Crystal record: Ca4Al2Ge2AsP (Pm)

This crystal was derived from Sr2AlGeP (P21/m) by replacing 50% of the P by As in an ordered pattern, then replacing Sr by Ca.

r2SCAN: meta-GGA DFT (VASP), gave the structure
HSE06: hybrid DFT (VASP), at the r2SCAN geometry
PBEsol: plane-wave DFT (VASP), relaxed for itself

Computing times, on virtual CPUs of a shared Intel Xeon server
Method | k-points | One run
r2SCAN (VASP) | 3×6×3 | 5.3 min on 1 CPU
PBEsol (VASP) | 3×6×3 | 2 min on 2 CPUs
mTASK (VASP) | 3×6×3 | 25 min on 1 CPU
r2SCANh (VASP) | 2×3×2 | 3.8 min on 6 CPUs
HSE06 (VASP) | 2×3×2 | 2.8 min on 6 CPUs
One run is the wall time to compute the 10-atom cell from scratch, at fixed geometry with those k-points, plus any analysis of its bands, orbitals and charges, which differs between methods.

An atom moved by 0.8 Å as the cell relaxed, so its bonds may not be those that it was built with. The cell's proportions changed by 26% as it relaxed. The formation energy's elemental references include orthorhombic P. Optical values are for the mean permittivity over polarisations, from direct transitions, broadened by 0.1 eV or more, and lack excitons, local fields and phonons. They have a k-mesh of their own (4×8×4), which can leave them a few per cent off. For HSE06 they come from the transitions of r2SCAN, all moved by the difference between the direct gaps, which can jump by a few tenths of an eV where that gap changes its k-point or its bands. The onset of absorption is not the band gap. In tests on known crystals, it was typically 23% too low in PBEsol and 8% too low in r2SCAN, but 9% too high with the hybrid HSE06.

Property | r2SCAN | HSE06 | PBEsol
Band gap (eV) | 0.21 | 0.46 | 0.00
Formation energy (eV/atom) | −0.891 | n/a | −0.769
Volume per atom (Å³) | 24.22 | n/a | 23.66
Onset of strong absorption (10 per μm), in eV | 1.76 | 1.96 | n/a

The r2SCAN gap is so narrow that the bands may be crossed or inverted. mTASK in the program VASP disagrees on the band gap, giving 0.88 eV.

At 0 K, the machine-learned potential MACE-MPA-0 finds no imaginary vibration in a supercell of 40 atoms.

The crystal is monoclinic (Pm). Its primitive cell in JSON:
{"lattice_angstrom": [[6.5664, 0.0, 0.727], [0.0, 4.2515, 0.0], [-1.5388, 0.0, 8.5061]], "species": ["Al", "Al", "As", "P", "Ge", "Ge", "Ca", "Ca", "Ca", "Ca"], "fractional": [[0.5147, 0.75, 0.628], [0.4772, 0.25, 0.3639], [0.7614, 0.75, 0.8639], [0.2347, 0.25, 0.1416], [0.6977, 0.75, 0.3741], [0.2975, 0.25, 0.621], [0.1446, 0.75, 0.3509], [0.8523, 0.25, 0.6459], [0.2536, 0.75, 0.918], [0.7663, 0.25, 0.0929]]}